Relaxed structures: Ca2SnO4

In Ca2SnO4, one Ca atom in 8 was replaced by Na, Sc or In. All runs used one cell of 28 atoms, in which the atoms and the lattice relaxed.

Na substituting for Ca in Ca2SnO4 (Pbam), 1 in 8, spin-polarized, relaxed in r2SCAN:
28
Lattice="0 0 6.5258 5.7415 -0.0244 3.2629 -0.0412 9.7467 0" pbc="T T T"
Sn 2.816 4.874 1.626
O 0.748 7.857 1.642
Sn -0.006 9.744 1.623
O 2.083 2.991 1.664
O 1.337 0.454 3.263
Ca 3.328 1.797 3.263
Ca 0.374 3.1 3.263
O 4.102 4.399 3.263
O 1.52 5.354 3.263
Ca 5.318 6.592 3.263
Ca 2.452 7.981 3.263
O 4.426 9.253 3.263
O 4.931 1.806 4.947
O 2.083 2.991 4.862
Sn 2.816 4.874 4.9
O 3.633 6.74 4.887
O 0.748 7.857 4.883
Sn -0.006 9.744 4.903
O 1.347 0.388 6.526
Ca 3.174 1.81 6.526
Na 0.366 3.16 6.526
O 4.128 4.382 6.526
O 1.575 5.42 6.526
Ca 5.314 6.6 6.526
Ca 2.428 7.941 6.526
O 4.422 9.23 6.526
O 4.931 1.806 8.104
O 3.633 6.74 8.165

Na substituting for Ca in Ca2SnO4 (Pbam), 1 in 8, spin-polarized, relaxed in PBEsol:
28
Lattice="0 0 6.524 5.73 -0.0189 3.262 -0.032 9.6955 0" pbc="T T T"
Sn 2.821 4.85 1.626
O 0.759 7.8 1.64
Sn -0.008 9.691 1.627
O 2.085 2.963 1.666
O 1.342 0.455 3.262
Ca 3.327 1.791 3.262
Ca 0.38 3.079 3.262
O 4.114 4.389 3.262
O 1.513 5.332 3.262
Ca 5.311 6.564 3.262
Ca 2.448 7.941 3.262
O 4.41 9.205 3.262
O 4.912 1.817 4.949
O 2.085 2.963 4.858
Sn 2.821 4.85 4.898
O 3.637 6.726 4.883
O 0.759 7.8 4.884
Sn -0.008 9.691 4.897
O 1.347 0.385 6.524
Ca 3.174 1.793 6.524
Na 0.373 3.136 6.524
O 4.141 4.367 6.524
O 1.575 5.404 6.524
Ca 5.302 6.58 6.524
Ca 2.428 7.903 6.524
O 4.411 9.168 6.524
O 4.912 1.817 8.099
O 3.637 6.726 8.165

Na substituting for Ca in Ca2SnO4 (Pbam), 1 in 8, spin-polarized, relaxed in r2SCAN+D3(BJ):
28
Lattice="0 0 6.5046 5.7227 -0.0236 3.2523 -0.04 9.6897 0" pbc="T T T"
Sn 2.809 4.843 1.62
O 0.746 7.806 1.637
Sn -0.007 9.688 1.618
O 2.073 2.967 1.656
O 1.334 0.453 3.252
Ca 3.317 1.787 3.252
Ca 0.374 3.085 3.252
O 4.096 4.369 3.252
O 1.515 5.325 3.252
Ca 5.301 6.548 3.252
Ca 2.444 7.936 3.252
O 4.407 9.201 3.252
O 2.073 2.967 4.849
O 4.915 1.806 4.929
Sn 2.809 4.843 4.884
O 3.623 6.706 4.87
O 0.746 7.806 4.868
Sn -0.007 9.688 4.886
O 1.343 0.388 6.505
Ca 3.168 1.794 6.505
Na 0.368 3.138 6.505
O 4.12 4.357 6.505
O 1.569 5.387 6.505
Ca 5.296 6.562 6.505
Ca 2.42 7.897 6.505
O 4.403 9.179 6.505
O 4.915 1.806 8.08
O 3.623 6.706 8.139

Sc substituting for Ca in Ca2SnO4 (Pbam), 1 in 8, relaxed in r2SCAN:
28
Lattice="0 0 6.5622 5.7013 -0.0073 3.2811 -0.0124 9.668 0" pbc="T T T"
Sn 0.015 0.021 1.63
O 1.974 2.918 1.55
O 0.773 7.794 1.633
O 1.289 0.487 3.281
Ca 3.234 1.754 3.281
Ca 0.401 3.107 3.281
O 4.208 4.255 3.281
O 1.564 5.239 3.281
Ca 5.295 6.549 3.281
Ca 2.446 7.92 3.281
O 4.378 9.246 3.281
O 4.996 1.967 4.818
Sn 0.015 0.021 4.932
Sn 2.841 4.804 4.932
O 3.613 6.695 4.937
O 0.773 7.794 4.929
O 1.974 2.918 5.012
O 1.311 0.514 6.562
Ca 3.295 1.778 6.562
Sc 0.413 3.057 6.562
O 4.127 4.333 6.562
O 1.425 5.114 6.562
Ca 5.305 6.555 6.562
Ca 2.46 7.975 6.562
O 4.381 9.309 6.562
Sn 2.841 4.804 8.192
O 3.613 6.695 8.188
O 4.996 1.967 8.307

Sc substituting for Ca in Ca2SnO4 (Pbam), 1 in 8, relaxed in PBEsol:
28
Lattice="0 0 6.556 5.6838 -0.0066 3.278 -0.0112 9.6266 0" pbc="T T T"
O 1.965 2.887 1.548
Sn 0.014 0.021 1.629
O 0.777 7.744 1.628
O 1.297 0.484 3.278
Ca 3.23 1.75 3.278
Ca 0.406 3.09 3.278
O 4.208 4.237 3.278
O 1.546 5.217 3.278
Ca 5.276 6.52 3.278
Ca 2.435 7.885 3.278
O 4.351 9.209 3.278
O 4.978 1.978 4.811
Sn 0.014 0.021 4.927
Sn 2.834 4.783 4.928
O 3.607 6.684 4.934
O 0.777 7.744 4.928
O 1.965 2.887 5.008
O 1.316 0.519 6.556
Ca 3.288 1.777 6.556
Sc 0.417 3.04 6.556
O 4.13 4.315 6.556
O 1.402 5.078 6.556
Ca 5.285 6.528 6.556
Ca 2.451 7.944 6.556
O 4.355 9.274 6.556
Sn 2.834 4.783 8.184
O 3.607 6.684 8.178
O 4.978 1.978 8.301

Sc substituting for Ca in Ca2SnO4 (Pbam), 1 in 8, relaxed in r2SCAN+D3(BJ):
28
Lattice="0 0 6.5415 5.6833 -0.0058 3.2707 -0.0099 9.6151 0" pbc="T T T"
O 1.969 2.899 1.547
Sn 0.013 0.019 1.625
O 0.774 7.746 1.627
O 1.286 0.485 3.271
Ca 3.223 1.745 3.271
Ca 0.401 3.09 3.271
O 4.199 4.236 3.271
O 1.56 5.215 3.271
Ca 5.279 6.514 3.271
Ca 2.438 7.878 3.271
O 4.364 9.193 3.271
O 4.977 1.96 4.805
Sn 0.013 0.019 4.916
Sn 2.835 4.779 4.916
O 3.605 6.666 4.921
O 0.774 7.746 4.915
O 1.969 2.899 4.994
O 1.307 0.515 6.541
Ca 3.287 1.768 6.541
Sc 0.414 3.04 6.541
O 4.119 4.311 6.541
O 1.423 5.09 6.541
Ca 5.289 6.52 6.541
Ca 2.453 7.931 6.541
O 4.368 9.253 6.541
Sn 2.835 4.779 8.167
O 3.605 6.666 8.162
O 4.977 1.96 8.278

In substituting for Ca in Ca2SnO4 (Pbam), 1 in 8, relaxed in r2SCAN:
28
Lattice="0 0 6.5357 5.7456 0.0009 3.2678 0.0015 9.7566 0" pbc="T T T"
O 2.051 2.989 1.583
O 0.788 7.869 1.638
Sn 0.014 9.749 1.63
O 1.309 0.472 3.268
Ca 3.259 1.757 3.268
Ca 0.387 3.149 3.268
O 4.167 4.351 3.268
O 1.567 5.326 3.268
Ca 5.353 6.645 3.268
Ca 2.482 7.988 3.268
O 4.441 9.305 3.268
O 4.987 1.898 4.861
Sn 2.87 4.885 4.911
O 3.67 6.764 4.896
O 0.788 7.869 4.898
Sn 0.014 9.749 4.905
O 2.051 2.989 4.953
O 1.328 0.438 6.536
Ca 3.269 1.765 6.536
In 0.369 3.128 6.536
O 4.168 4.398 6.536
O 1.58 5.371 6.536
Ca 5.353 6.64 6.536
Ca 2.483 7.988 6.536
O 4.44 9.33 6.536
O 4.987 1.898 8.211
Sn 2.87 4.885 8.16
O 3.67 6.764 8.175

In substituting for Ca in Ca2SnO4 (Pbam), 1 in 8, relaxed in PBEsol:
28
Lattice="0 0 6.5407 5.7194 -0.0021 3.2704 -0.0035 9.7175 0" pbc="T T T"
O 2.032 2.954 1.582
O 0.784 7.818 1.637
Sn 0.012 9.713 1.631
O 1.32 0.467 3.27
Ca 3.252 1.744 3.27
Ca 0.39 3.137 3.27
O 4.174 4.332 3.27
O 1.546 5.295 3.27
Ca 5.315 6.623 3.27
Ca 2.459 7.958 3.27
O 4.403 9.272 3.27
O 4.965 1.917 4.86
Sn 2.855 4.862 4.914
O 3.647 6.753 4.906
O 0.784 7.818 4.904
Sn 0.012 9.713 4.909
O 2.032 2.954 4.959
O 1.338 0.437 6.541
Ca 3.261 1.758 6.541
In 0.381 3.118 6.541
O 4.159 4.382 6.541
O 1.523 5.294 6.541
Ca 5.321 6.61 6.541
Ca 2.467 7.972 6.541
O 4.402 9.305 6.541
O 4.965 1.917 8.221
Sn 2.855 4.862 8.167
O 3.647 6.753 8.176

In substituting for Ca in Ca2SnO4 (Pbam), 1 in 8, relaxed in r2SCAN+D3(BJ):
28
Lattice="0 0 6.5169 5.7271 0.0004 3.2584 0.0007 9.7053 0" pbc="T T T"
O 2.044 2.967 1.578
O 0.785 7.822 1.633
Sn 0.013 9.698 1.626
O 1.307 0.471 3.258
Ca 3.248 1.746 3.258
Ca 0.388 3.132 3.258
O 4.156 4.329 3.258
O 1.559 5.299 3.258
Ca 5.333 6.608 3.258
Ca 2.472 7.947 3.258
O 4.423 9.256 3.258
O 4.971 1.894 4.846
O 2.044 2.967 4.939
Sn 2.86 4.859 4.896
O 3.657 6.734 4.882
O 0.785 7.822 4.884
Sn 0.013 9.698 4.891
O 1.326 0.438 6.517
Ca 3.262 1.754 6.517
In 0.371 3.115 6.517
O 4.156 4.374 6.517
O 1.571 5.34 6.517
Ca 5.334 6.602 6.517
Ca 2.474 7.948 6.517
O 4.422 9.279 6.517
Sn 2.86 4.859 8.137
O 4.971 1.894 8.188
O 3.657 6.734 8.152
